Relaxed structures: Ag8Cu

Films of Ag8Cu with (0001) faces were cut to different thicknesses. Each has the bulk's composition, and bare surfaces. Indices refer to the conventional cell of the ordered crystal (P-31m). On the cubic axes of the simpler crystal in which Cu and Ag aren't told apart, (0001) is of the type {111}. The in-plane lattice was held at the bulk's, and all atoms relaxed.

Ag8Cu (P-31m), relaxed in PBEsol:
{"group": "P-31m", "cell": {"a": 4.916, "c": 6.933}, "sites": [["Ag", "2c", "1/3", "2/3", 0], ["Ag", "6k", 0, 0.3294, 0.3295], ["Cu", "1a", 0, 0, 0]]}

The (0001) surface of Ag8Cu (P-31m), 6.9 Å film, relaxed in r2SCAN:
9
Lattice="4.9669 0 0 -2.4835 4.3015 0 0 0 17.5702" pbc="T T F"
Ag 1.63 0 6.501
Ag -0.815 1.412 6.501
Ag 1.668 2.89 6.501
Cu 0 0 8.785
Ag 2.483 1.434 8.785
Ag 0 2.868 8.785
Ag 3.337 0 11.069
Ag 0.815 1.412 11.069
Ag -1.668 2.89 11.069

The (0001) surface of Ag8Cu (P-31m), 6.9 Å film, relaxed in PBEsol:
9
Lattice="4.9157 0 0 -2.4579 4.2571 0 0 0 17.5702" pbc="T T F"
Ag 1.615 0 6.525
Ag -0.808 1.399 6.525
Ag 1.65 2.858 6.525
Cu 0 0 8.785
Ag 2.458 1.419 8.785
Ag 0 2.838 8.785
Ag 3.301 0 11.046
Ag 0.808 1.399 11.046
Ag -1.65 2.858 11.046

The (0001) surface of Ag8Cu (P-31m), 13.9 Å film, relaxed in r2SCAN:
18
Lattice="4.9669 0 0 -2.4835 4.3015 0 0 0 24.5028" pbc="T T F"
Ag 1.629 0 6.46
Ag -0.815 1.411 6.46
Ag 1.669 2.89 6.46
Cu 0 0 8.754
Ag 2.483 1.434 8.755
Ag 0 2.868 8.755
Ag 3.333 0 11.055
Ag 0.817 1.415 11.055
Ag -1.666 2.886 11.055
Ag 1.634 0 13.448
Ag -0.817 1.415 13.448
Ag 1.666 2.886 13.448
Cu 0 0 15.749
Ag 2.483 1.434 15.748
Ag 0 2.868 15.748
Ag 3.338 0 18.043
Ag 0.815 1.411 18.043
Ag -1.669 2.89 18.043

The (0001) surface of Ag8Cu (P-31m), 13.9 Å film, relaxed in PBEsol:
18
Lattice="4.9157 0 0 -2.4579 4.2571 0 0 0 24.5028" pbc="T T F"
Ag 1.614 0 6.534
Ag -0.807 1.398 6.534
Ag 1.651 2.859 6.534
Cu 0 0 8.795
Ag 2.458 1.419 8.799
Ag 0 2.838 8.799
Ag 3.297 0 11.073
Ag 0.809 1.402 11.073
Ag -1.648 2.855 11.073
Ag 1.619 0 13.43
Ag -0.809 1.402 13.43
Ag 1.648 2.855 13.43
Cu 0 0 15.708
Ag 2.458 1.419 15.704
Ag 0 2.838 15.704
Ag 3.301 0 17.969
Ag 0.807 1.398 17.969
Ag -1.651 2.859 17.969

The (0001) surface of Ag8Cu (P-31m), 20.8 Å film, relaxed in r2SCAN:
27
Lattice="4.9669 0 0 -2.4835 4.3015 0 0 0 31.4353" pbc="T T F"
Ag 1.63 0 6.425
Ag -0.815 1.411 6.425
Ag 1.669 2.89 6.425
Cu 0 0 8.717
Ag 2.483 1.434 8.717
Ag 0 2.868 8.717
Ag 3.333 0 11.015
Ag 0.817 1.415 11.015
Ag -1.666 2.886 11.015
Ag 1.635 0 13.409
Ag -0.818 1.416 13.409
Ag 1.666 2.885 13.409
Cu 0 0 15.718
Ag 2.483 1.434 15.718
Ag 0 2.868 15.718
Ag 3.332 0 18.027
Ag 0.818 1.416 18.027
Ag -1.666 2.885 18.027
Ag 1.634 0 20.42
Ag -0.817 1.415 20.42
Ag 1.666 2.886 20.42
Cu 0 0 22.718
Ag 2.483 1.434 22.719
Ag 0 2.868 22.719
Ag 3.337 0 25.01
Ag 0.815 1.411 25.01
Ag -1.669 2.89 25.01

The (0001) surface of Ag8Cu (P-31m), 20.8 Å film, relaxed in PBEsol:
27
Lattice="4.9157 0 0 -2.4579 4.2571 0 0 0 31.4353" pbc="T T F"
Ag 1.615 0 6.538
Ag -0.807 1.398 6.538
Ag 1.651 2.859 6.538
Cu 0 0 8.802
Ag 2.458 1.419 8.804
Ag 0 2.838 8.804
Ag 3.297 0 11.077
Ag 0.809 1.402 11.077
Ag -1.649 2.855 11.077
Ag 1.62 0 13.435
Ag -0.81 1.403 13.435
Ag 1.648 2.854 13.435
Cu 0 0 15.718
Ag 2.458 1.419 15.718
Ag 0 2.838 15.718
Ag 3.296 0 18
Ag 0.81 1.403 18
Ag -1.648 2.854 18
Ag 1.619 0 20.359
Ag -0.809 1.402 20.359
Ag 1.649 2.855 20.359
Cu 0 0 22.633
Ag 2.458 1.419 22.631
Ag 0 2.838 22.631
Ag 3.301 0 24.897
Ag 0.807 1.398 24.897
Ag -1.651 2.859 24.897
